Crystal record: TiCo2Si6 (P-3m1)

This crystal was derived from TiNi2Si6 (P-3m1; itself made from NiSi2 by substitution) by replacing Ni by Co.

Method
Structure relaxed by r2SCAN in the program VASP. Also run on that structure: the hybrid HSE06 (VASP) and RPA@r2SCAN (VASP). Relaxed separately: PBEsol (VASP).

Computing times, on virtual CPUs of a shared Intel Xeon server
Method | k-points | One run
r2SCAN (VASP) | 10×10×3 | not given
PBEsol (VASP) | 10×10×3 | not given
LAK (VASP) | 10×10×3 | not given
OFR2 (VASP) | 10×10×3 | not given
HSE06 (VASP) | 10×10×4 | not given
RPA@r2SCAN (VASP) | n/a | not given
PBEsol+DMFT (w2dynamics) | 10×10×4 | 9.9 min on 8 CPUs
One run is the wall time to compute the 9-atom cell from scratch, at fixed geometry with those k-points, plus any analysis of its bands, orbitals and charges, which differs between methods. HSE06 (VASP) takes its exact exchange from every second k-point along each axis. The RPA's time for a cell covers about twenty starts of its program, on the primitive cell and several k-meshes, which count as one run. DMFT's k-points and times are for primitive cells, which can have fewer atoms, and one run covers its bands and all the iterations of its loop.

The properties listed below are for a state with no moment on Co. The RPA's numerical error is about 5 meV per atom in a crystal with a clear gap and 15 in one without, or at times three times that, so it doesn't resolve smaller differences. Its formation energies count from magnetic elements whose own energies can be 0.1 to 0.2 eV per atom off. HSE06 tends to make a metal's bands too wide and its moments too large, so a GGA is often nearer to measurement. The density of states is a broadened average over interpolated bands, and can be 20% or more from the value at the Fermi level itself.

Structure
The crystal is trigonal (P-3m1). Its primitive cell in fractional coordinates:
a, b, c = 3.647, 3.647, 10.832 Å; α, β, γ = 90°, 90°, 120°
Si 0.6667 0.3333 0.0646
Si 0.6667 0.3333 0.6444
Si 0.3333 0.6667 0.3556
Si 0.3333 0.6667 0.9354
Si 0 0 0.7644
Si 0 0 0.2356
Ti 0 0 0.5
Co 0.6667 0.3333 0.8513
Co 0.3333 0.6667 0.1487

Stability
At 0 K, the machine-learned potential PET-OMat-S finds no imaginary vibration in a supercell of 36 atoms.

Properties
Method | Formation energy (eV/atom) | Volume per atom (Å³) | Density of states at E_F (states/eV per atom)
r2SCAN | −0.379 | 13.86 | 0.34
HSE06 | n/a | n/a | 0.25
PBEsol | −0.509 | 13.76 | 0.35
RPA@r2SCAN | −0.270 | n/a | n/a

It has no band gap in r2SCAN, and the states at the Fermi level are mainly Ti d and Co d. It has none in HSE06 either. Dynamical mean-field theory (PBEsol+DMFT in w2dynamics; U = 7.3 eV and J = 0.88 eV on Co d; U = 3.7 eV and J = 0.57 eV on Ti d) describes the paramagnet at 600 K. Such results depend on U and J. The paramagnet is a Fermi liquid. It has a mass enhancement of 1.1 and no large unscreened d moment.